Relaxed structures: CdZnSSe

Biaxial strain was applied to CdZnSSe in the (0001) plane. Positive strain is tensile. Indices refer to the conventional cell of the ordered crystal (P3m1). The atoms and the rest of the lattice relaxed, so that the only stress is the imposed one.

CdZnSSe (P3m1), relaxed in r2SCAN (VASP):
{"group": "P3m1", "cell": {"a": 4.059, "c": 13.47}, "sites": [["Cd", "1b", "1/3", "2/3", 0.9878], ["Cd", "1c", "2/3", "1/3", 0.2674], ["S", "1a", 0, 0, 0.9185], ["S", "1c", "2/3", "1/3", 0.4556], ["Se", "1b", "1/3", "2/3", 0.1835], ["Se", "1b", "1/3", "2/3", 0.6865], ["Zn", "1a", 0, 0, 0.7458], ["Zn", "1b", "1/3", "2/3", 0.5048]]}

CdZnSSe (P3m1), relaxed in PBEsol (VASP):
{"group": "P3m1", "cell": {"a": 4.033, "c": 13.371}, "sites": [["Cd", "1b", "1/3", "2/3", 0.988], ["Cd", "1c", "2/3", "1/3", 0.2674], ["S", "1a", 0, 0, 0.9193], ["S", "1c", "2/3", "1/3", 0.4554], ["Se", "1b", "1/3", "2/3", 0.1836], ["Se", "1b", "1/3", "2/3", 0.6864], ["Zn", "1a", 0, 0, 0.7461], ["Zn", "1b", "1/3", "2/3", 0.5038]]}

CdZnSSe (P3m1), -0.75% biaxial strain in the (0001) plane, relaxed in r2SCAN (VASP):
{"group": "P3m1", "cell": {"a": 4.029, "c": 13.542}, "sites": [["Cd", "1b", "1/3", "2/3", 0.9886], ["Cd", "1c", "2/3", "1/3", 0.2683], ["S", "1a", 0, 0, 0.9177], ["S", "1c", "2/3", "1/3", 0.4552], ["Se", "1b", "1/3", "2/3", 0.1829], ["Se", "1b", "1/3", "2/3", 0.6859], ["Zn", "1a", 0, 0, 0.7462], ["Zn", "1b", "1/3", "2/3", 0.5052]]}

CdZnSSe (P3m1), -0.75% biaxial strain in the (0001) plane, relaxed in PBEsol (VASP):
{"group": "P3m1", "cell": {"a": 4.002, "c": 13.446}, "sites": [["Cd", "1b", "1/3", "2/3", 0.9888], ["Cd", "1c", "2/3", "1/3", 0.2684], ["S", "1a", 0, 0, 0.9184], ["S", "1c", "2/3", "1/3", 0.455], ["Se", "1b", "1/3", "2/3", 0.183], ["Se", "1b", "1/3", "2/3", 0.6857], ["Zn", "1a", 0, 0, 0.7464], ["Zn", "1b", "1/3", "2/3", 0.5043]]}

CdZnSSe (P3m1), +0.75% biaxial strain in the (0001) plane, relaxed in r2SCAN (VASP):
{"group": "P3m1", "cell": {"a": 4.09, "c": 13.395}, "sites": [["Cd", "1b", "1/3", "2/3", 0.9871], ["Cd", "1c", "2/3", "1/3", 0.2665], ["S", "1a", 0, 0, 0.9193], ["S", "1c", "2/3", "1/3", 0.456], ["Se", "1b", "1/3", "2/3", 0.1842], ["Se", "1b", "1/3", "2/3", 0.6871], ["Zn", "1a", 0, 0, 0.7454], ["Zn", "1b", "1/3", "2/3", 0.5043]]}

CdZnSSe (P3m1), +0.75% biaxial strain in the (0001) plane, relaxed in PBEsol (VASP):
{"group": "P3m1", "cell": {"a": 4.063, "c": 13.297}, "sites": [["Cd", "1b", "1/3", "2/3", 0.9872], ["Cd", "1c", "2/3", "1/3", 0.2665], ["S", "1a", 0, 0, 0.9201], ["S", "1c", "2/3", "1/3", 0.4558], ["Se", "1b", "1/3", "2/3", 0.1842], ["Se", "1b", "1/3", "2/3", 0.687], ["Zn", "1a", 0, 0, 0.7457], ["Zn", "1b", "1/3", "2/3", 0.5033]]}

CdZnSSe (P3m1), +1.5% biaxial strain in the (0001) plane, relaxed in r2SCAN (VASP):
{"group": "P3m1", "cell": {"a": 4.12, "c": 13.321}, "sites": [["Cd", "1b", "1/3", "2/3", 0.9865], ["Cd", "1c", "2/3", "1/3", 0.2657], ["S", "1a", 0, 0, 0.9202], ["S", "1c", "2/3", "1/3", 0.4564], ["Se", "1b", "1/3", "2/3", 0.1849], ["Se", "1b", "1/3", "2/3", 0.6877], ["Zn", "1a", 0, 0, 0.7451], ["Zn", "1b", "1/3", "2/3", 0.5036]]}

CdZnSSe (P3m1), +1.5% biaxial strain in the (0001) plane, relaxed in PBEsol (VASP):
{"group": "P3m1", "cell": {"a": 4.093, "c": 13.223}, "sites": [["Cd", "1b", "1/3", "2/3", 0.9865], ["Cd", "1c", "2/3", "1/3", 0.2656], ["S", "1a", 0, 0, 0.9209], ["S", "1c", "2/3", "1/3", 0.4562], ["Se", "1b", "1/3", "2/3", 0.1848], ["Se", "1b", "1/3", "2/3", 0.6877], ["Zn", "1a", 0, 0, 0.7454], ["Zn", "1b", "1/3", "2/3", 0.5028]]}

CdZnSSe (P3m1), +1.5% biaxial strain in the (0001) plane, other dimensions held, relaxed in r2SCAN (VASP):
{"group": "P3m1", "cell": {"a": 4.12, "c": 13.47}, "sites": [["Cd", "1b", "1/3", "2/3", 0.9869], ["Cd", "1c", "2/3", "1/3", 0.2658], ["S", "1a", 0, 0, 0.9197], ["S", "1c", "2/3", "1/3", 0.4555], ["Se", "1b", "1/3", "2/3", 0.1843], ["Se", "1b", "1/3", "2/3", 0.6873], ["Zn", "1a", 0, 0, 0.746], ["Zn", "1b", "1/3", "2/3", 0.5044]]}

CdZnSSe (P3m1), +1.5% biaxial strain in the (0001) plane, other dimensions held, relaxed in PBEsol (VASP):
{"group": "P3m1", "cell": {"a": 4.093, "c": 13.371}, "sites": [["Cd", "1b", "1/3", "2/3", 0.9871], ["Cd", "1c", "2/3", "1/3", 0.2659], ["S", "1a", 0, 0, 0.9204], ["S", "1c", "2/3", "1/3", 0.4554], ["Se", "1b", "1/3", "2/3", 0.1844], ["Se", "1b", "1/3", "2/3", 0.6873], ["Zn", "1a", 0, 0, 0.7461], ["Zn", "1b", "1/3", "2/3", 0.5035]]}
